Relaxed structures: Se2I

In Se2I, every Se atom was replaced by S or Te. Each began in the structure of Se2I, and the atoms and the lattice relaxed within its symmetry.

Se2I (C2/m), relaxed in rev-vdW-DF2 (VASP):
{"group": "C2/m", "cell": {"a": 13.957, "b": 3.821, "c": 7.664, "beta": 114.52}, "sites": [["I", "4i", 0.1911, 0, 0.6757], ["Se", "4i", 0.047, 0, 0.177], ["Se", "4i", 0.061, 0.5, 0.7643]]}

Se2I (C2/m), relaxed in HSE06+D3(BJ) (VASP):
{"group": "C2/m", "cell": {"a": 13.715, "b": 3.732, "c": 7.563, "beta": 115.09}, "sites": [["I", "4i", 0.1894, 0, 0.679], ["Se", "4i", 0.0467, 0, 0.1741], ["Se", "4i", 0.0606, 0.5, 0.7656]]}

Se2I (C2/m), relaxed in PBEsol+D3 (SIESTA):
{"group": "C2/m", "cell": {"a": 13.731, "b": 3.83, "c": 7.655, "beta": 116.04}, "sites": [["I", "4i", 0.1946, 0, 0.6773], ["Se", "4i", 0.0483, 0, 0.1836], ["Se", "4i", 0.0636, 0.5, 0.764]]}

S2I (C2/m), unstable to distortion according to a learned potential, relaxed in rev-vdW-DF2 (VASP):
{"group": "C2/m", "cell": {"a": 13.528, "b": 3.603, "c": 7.142, "beta": 112.3}, "sites": [["I", "4i", 0.1856, 0, 0.6886], ["S", "4i", 0.0409, 0, 0.1584], ["S", "4i", 0.0541, 0.5, 0.7713]]}

S2I (C2/m), unstable to distortion according to a learned potential, relaxed in r2SCAN+D3(BJ) (GPAW):
{"group": "C2/m", "cell": {"a": 13.592, "b": 3.588, "c": 7.211, "beta": 111.59}, "sites": [["I", "4i", 0.1837, 0, 0.6878], ["S", "4i", 0.0383, 0, 0.1544], ["S", "4i", 0.0549, 0.5, 0.7737]]}

S2I (C2/m), unstable to distortion according to a learned potential, relaxed in HSE06+D3(BJ) (VASP):
{"group": "C2/m", "cell": {"a": 13.273, "b": 3.52, "c": 7.064, "beta": 112.54}, "sites": [["I", "4i", 0.1844, 0, 0.69], ["S", "4i", 0.0396, 0, 0.1568], ["S", "4i", 0.0542, 0.5, 0.7728]]}

S2I (C2/m), unstable to distortion according to a learned potential, relaxed in PBEsol+D3 (SIESTA):
{"group": "C2/m", "cell": {"a": 13.328, "b": 3.58, "c": 6.985, "beta": 113.43}, "sites": [["I", "4i", 0.1865, 0, 0.6927], ["S", "4i", 0.0439, 0, 0.1659], ["S", "4i", 0.0506, 0.5, 0.7689]]}

Te2I (C2/m), relaxed in r2SCAN+D3(BJ) (GPAW):
{"group": "C2/m", "cell": {"a": 14.615, "b": 4.138, "c": 8.583, "beta": 116.49}, "sites": [["I", "4i", 0.193, 0, 0.6603], ["Te", "4i", 0.0523, 0, 0.1843], ["Te", "4i", 0.0689, 0.5, 0.7614]]}

Te2I (C2/m), relaxed in HSE06+D3(BJ) (VASP):
{"group": "C2/m", "cell": {"a": 14.27, "b": 4.068, "c": 8.482, "beta": 120.19}, "sites": [["I", "4i", 0.1974, 0, 0.6711], ["Te", "4i", 0.0558, 0, 0.1918], ["Te", "4i", 0.0707, 0.5, 0.7658]]}

Te2I (C2/m), relaxed in PBEsol+D3 (SIESTA):
{"group": "C2/m", "cell": {"a": 13.89, "b": 4.185, "c": 8.799, "beta": 123.08}, "sites": [["I", "4i", 0.2072, 0, 0.6703], ["Te", "4i", 0.0526, 0, 0.1966], ["Te", "4i", 0.0823, 0.5, 0.7739]]}
